Relaxed structures: WB

In WB, a fraction x of the W atoms was replaced by Ni. Every composition used one cell of 8 atoms with 4 of these sites, and the atoms and the lattice relaxed.

WB (P21/m), relaxed in LDA (VASP):
{"group": "P2_1/m", "cell": {"a": 3.139, "b": 3.07, "c": 4.492, "beta": 110.44}, "sites": [["B", "2e", 0.4391, 0.75, 0.8785], ["W", "2e", 0.145, 0.75, 0.2902]]}

WB (P21/m), relaxed in MS0 (VASP):
{"group": "P2_1/m", "cell": {"a": 3.158, "b": 3.07, "c": 4.512, "beta": 110.48}, "sites": [["B", "2e", 0.4403, 0.25, 0.8802], ["W", "2e", 0.1456, 0.25, 0.291]]}

WB (P21/m), relaxed in r2SCAN+rVV10 (our DFT code):
{"group": "P2_1/m", "cell": {"a": 3.154, "b": 3.091, "c": 4.508, "beta": 110.47}, "sites": [["B", "2e", 0.4385, 0.75, 0.8772], ["W", "2e", 0.1448, 0.75, 0.2896]]}

WB (P21/m), relaxed in HISS (our DFT code):
{"group": "P2_1/m", "cell": {"a": 3.147, "b": 3.088, "c": 4.469, "beta": 110.6}, "sites": [["B", "2e", 0.4386, 0.75, 0.8762], ["W", "2e", 0.1448, 0.75, 0.2899]]}

WB (P21/m), relaxed in HSE06 (our DFT code):
{"group": "P2_1/m", "cell": {"a": 3.156, "b": 3.094, "c": 4.494, "beta": 110.55}, "sites": [["B", "2e", 0.4386, 0.75, 0.8766], ["W", "2e", 0.1444, 0.75, 0.2898]]}

NiW3B4 (Cm), relaxed in PBEsol (our DFT code):
{"group": "Cm", "cell": {"a": 6.455, "b": 6.012, "c": 4.325, "beta": 109.44}, "sites": [["B", "2a", 0.0838, 0.5, 0.8711], ["B", "2a", 0.0882, 0, 0.8702], ["B", "4b", 0.1537, 0.2564, 0.1286], ["Ni", "2a", 0.4869, 0.5, 0.2976], ["W", "2a", 0.4331, 0, 0.2848], ["W", "4b", 0.3003, 0.2618, 0.7095]]}

NiW3B4 (Cm), relaxed in r2SCAN+rVV10 (our DFT code):
{"group": "Cm", "cell": {"a": 6.473, "b": 6.02, "c": 4.324, "beta": 109.37}, "sites": [["B", "2a", 0.0839, 0.5, 0.8713], ["B", "2a", 0.0871, 0, 0.869], ["B", "4b", 0.1528, 0.2561, 0.1278], ["Ni", "2a", 0.4908, 0.5, 0.3007], ["W", "2a", 0.4326, 0, 0.2841], ["W", "4b", 0.3, 0.2619, 0.7096]]}

NiW3B4 (Cm), relaxed in HSE06 (our DFT code):
{"group": "Cm", "cell": {"a": 6.485, "b": 6.019, "c": 4.309, "beta": 109.27}, "sites": [["B", "2a", 0.0838, 0.5, 0.8696], ["B", "2a", 0.0868, 0, 0.8701], ["B", "4b", 0.1521, 0.2554, 0.1271], ["Ni", "2a", 0.4913, 0.5, 0.3024], ["W", "2a", 0.4323, 0, 0.2832], ["W", "4b", 0.3008, 0.2624, 0.7102]]}

NiWB2 (Pm), relaxed in r2SCAN (our DFT code):
{"group": "Pm", "cell": {"a": 3.116, "b": 3.025, "c": 4.236, "beta": 111.57}, "sites": [["B", "1a", 0.4287, 0, 0.8573], ["B", "1b", 0.5621, 0.5, 0.1243], ["Ni", "1b", 0.8635, 0.5, 0.7267], ["W", "1a", 0.1458, 0, 0.2917]]}

NiWB2 (Pm), relaxed in PBEsol (our DFT code):
{"group": "Pm", "cell": {"a": 3.103, "b": 3.017, "c": 4.231, "beta": 111.5}, "sites": [["B", "1a", 0.429, 0, 0.8579], ["B", "1b", 0.5615, 0.5, 0.1232], ["Ni", "1b", 0.8636, 0.5, 0.7269], ["W", "1a", 0.1459, 0, 0.2919]]}

NiWB2 (Pm), relaxed in LDA (VASP):
{"group": "Pm", "cell": {"a": 3.085, "b": 2.998, "c": 4.214, "beta": 111.46}, "sites": [["B", "1a", 0.4295, 0, 0.8588], ["B", "1b", 0.5601, 0.5, 0.1203], ["Ni", "1b", 0.864, 0.5, 0.728], ["W", "1a", 0.1464, 0, 0.293]]}

NiWB2 (Pm), relaxed in MS0 (VASP):
{"group": "Pm", "cell": {"a": 3.108, "b": 3.003, "c": 4.233, "beta": 111.52}, "sites": [["B", "1a", 0.4307, 0, 0.8614], ["B", "1b", 0.5599, 0.5, 0.1201], ["Ni", "1b", 0.8622, 0.5, 0.7236], ["W", "1a", 0.1471, 0, 0.2949]]}

NiWB2 (Pm), relaxed in r2SCAN+rVV10 (our DFT code):
{"group": "Pm", "cell": {"a": 3.109, "b": 3.021, "c": 4.229, "beta": 111.56}, "sites": [["B", "1a", 0.4286, 0, 0.857], ["B", "1b", 0.5622, 0.5, 0.1245], ["Ni", "1b", 0.8633, 0.5, 0.7265], ["W", "1a", 0.1459, 0, 0.292]]}

NiWB2 (Pm), relaxed in HISS (our DFT code):
{"group": "Pm", "cell": {"a": 3.09, "b": 3.011, "c": 4.212, "beta": 111.5}, "sites": [["B", "1a", 0.4276, 0, 0.8549], ["B", "1b", 0.5624, 0.5, 0.1244], ["Ni", "1b", 0.8629, 0.5, 0.7272], ["W", "1a", 0.1472, 0, 0.2935]]}

NiWB2 (Pm), relaxed in HSE06 (our DFT code):
{"group": "Pm", "cell": {"a": 3.103, "b": 3.02, "c": 4.233, "beta": 111.49}, "sites": [["B", "1a", 0.4282, 0, 0.8562], ["B", "1b", 0.5626, 0.5, 0.125], ["Ni", "1b", 0.8627, 0.5, 0.7265], ["W", "1a", 0.1465, 0, 0.2922]]}

Ni3WB4 (Cm), relaxed in PBEsol (our DFT code):
{"group": "Cm", "cell": {"a": 6.078, "b": 5.946, "c": 4.133, "beta": 111.95}, "sites": [["B", "2a", 0.3375, 0.5, 0.8605], ["B", "2a", 0.3379, 0, 0.8561], ["B", "4b", 0.4066, 0.2498, 0.1284], ["Ni", "2a", 0.2002, 0, 0.3039], ["Ni", "4b", 0.0582, 0.2399, 0.7175], ["W", "2a", 0.1949, 0.5, 0.2877]]}

Ni3WB4 (Cm), relaxed in r2SCAN+rVV10 (our DFT code):
{"group": "Cm", "cell": {"a": 6.1, "b": 5.938, "c": 4.137, "beta": 112.08}, "sites": [["B", "2a", 0.3372, 0, 0.8559], ["B", "2a", 0.3374, 0.5, 0.8594], ["B", "4b", 0.4067, 0.2499, 0.1288], ["Ni", "2a", 0.2001, 0, 0.3043], ["Ni", "4b", 0.0586, 0.2395, 0.7176], ["W", "2a", 0.1947, 0.5, 0.2876]]}

Ni3WB4 (Cm), relaxed in HSE06 (our DFT code):
{"group": "Cm", "cell": {"a": 6.069, "b": 5.924, "c": 4.166, "beta": 112.11}, "sites": [["B", "2a", 0.3361, 0, 0.8554], ["B", "2a", 0.3369, 0.5, 0.858], ["B", "4b", 0.4069, 0.2498, 0.1275], ["Ni", "2a", 0.1996, 0, 0.3059], ["Ni", "4b", 0.0591, 0.24, 0.719], ["W", "2a", 0.1954, 0.5, 0.2877]]}

NiB (P21/m), relaxed in r2SCAN (our DFT code):
{"group": "P2_1/m", "cell": {"a": 2.919, "b": 2.962, "c": 3.934, "beta": 111.77}, "sites": [["B", "2e", 0.432, 0.25, 0.864], ["Ni", "2e", 0.1468, 0.25, 0.2935]]}

NiB (P21/m), relaxed in PBEsol (our DFT code):
{"group": "P2_1/m", "cell": {"a": 2.895, "b": 2.967, "c": 3.928, "beta": 111.61}, "sites": [["B", "2e", 0.4318, 0.25, 0.8635], ["Ni", "2e", 0.1468, 0.25, 0.2937]]}

NiB (P21/m), relaxed in LDA (VASP):
{"group": "P2_1/m", "cell": {"a": 2.869, "b": 2.947, "c": 3.897, "beta": 111.59}, "sites": [["B", "2e", 0.4318, 0.25, 0.8635], ["Ni", "2e", 0.147, 0.25, 0.294]]}

NiB (P21/m), relaxed in r2SCAN+rVV10 (our DFT code):
{"group": "P2_1/m", "cell": {"a": 2.91, "b": 2.958, "c": 3.927, "beta": 111.73}, "sites": [["B", "2e", 0.4317, 0.25, 0.8634], ["Ni", "2e", 0.1469, 0.25, 0.2938]]}

NiB (P21/m), relaxed in HSE06 (our DFT code):
{"group": "P2_1/m", "cell": {"a": 2.881, "b": 2.966, "c": 3.939, "beta": 111.43}, "sites": [["B", "2e", 0.4328, 0.25, 0.8657], ["Ni", "2e", 0.1468, 0.25, 0.2939]]}
